Crystal record: Fe3PtPd2 (Cmmm)

The starting structure is a calculated one from the Alexandria database (agm005661700).

How was it computed?
The geometry is from PBEsol (our DFT code, 420 eV cutoff) under symmetry constraints. Values from the hybrid HSE06 (our DFT code), the machine-learned potential MACE-MPA-0 and r2SCAN (our DFT code) follow a separate relaxation.

Computing times, on virtual CPUs of a shared AMD EPYC server
Method | k-points | One run
PBEsol (our DFT code) | 10×10×10 | 2.3 min on 1 CPU
MS1 (VASP) | 10×10×10 | not given
r2SCAN (our DFT code) | 10×10×10 | 88 s on 2 CPUs
HSE06 (our DFT code) | 8×8×8 | 86 s on 12 CPUs
MACE-MPA-0 | n/a | under 1 s on 1 CPU
PBEsol+DMFT (w2dynamics) | 10×10×10 | not given
One run is the wall time to compute the 6-atom cell from scratch, at fixed geometry with those k-points, plus any analysis of its bands, orbitals and charges, which differs between methods. DMFT's k-points and times are for primitive cells, which can have fewer atoms, and one run covers its bands and all the iterations of its loop.

HSE06 tends to make a metal's bands too wide and its moments too large, so a GGA is often nearer to measurement. The density of states is a broadened average over interpolated bands, and can be 20% or more from the value at the Fermi level itself. Bulk Fe3PtPd2 was computed with parallel spins. At its relaxed geometry under PBEsol, the lower of two antiparallel starts ends about 35 meV per magnetic atom higher, and no other order was tried.

Where are the atoms?
The crystal is orthorhombic, Cmmm (No. 65), with a = 3.786 Å, b = 11.343 Å, c = 3.707 Å. Its sites are Fe 2a (0, 0, 0), 4i (0, 0.3342, 0); Pd 4j (0, 0.1676, 1/2); Pt 2c (0, 1/2, 1/2).

What does the calculation predict?
Property | PBEsol | HSE06 | MACE-MPA-0 | r2SCAN
Formation energy (eV/atom) | −0.091 | −0.437 | −0.116 | −0.202
Spin moment per atom (μB) | 1.63 | 1.85 | n/a | 1.77
Volume per atom (Å³) | 13.27 | 14.36 | 14.05 | 13.76
Bulk modulus (GPa) | 207 | n/a | 180 | n/a
Density of states at E_F (states/eV per atom) | 0.65 | 0.32 | n/a | 0.60
Shear modulus (GPa) | 95 | n/a | 77 | n/a

It has no band gap in PBEsol, and the states at the Fermi level are mainly Fe d. It has none in HSE06 either. Dynamical mean-field theory (PBEsol+DMFT in w2dynamics; U = 6.6 eV and J = 0.82 eV on Fe d; U = 5.1 eV and J = 0.7 eV on Pd d) describes the paramagnet at 600 K. Such results depend on U and J. The paramagnet is a bad metal, in which d electrons of Fe scatter too strongly to form quasiparticles, so it has no mass enhancement. It has unscreened d moments of up to 2.7 μB.

What is known of its stability?
At 0 K, PBEsol finds no imaginary vibration at the zone centre, though HSE06 finds it unstable, with imaginary vibration at the zone centre (down to 257i cm⁻¹).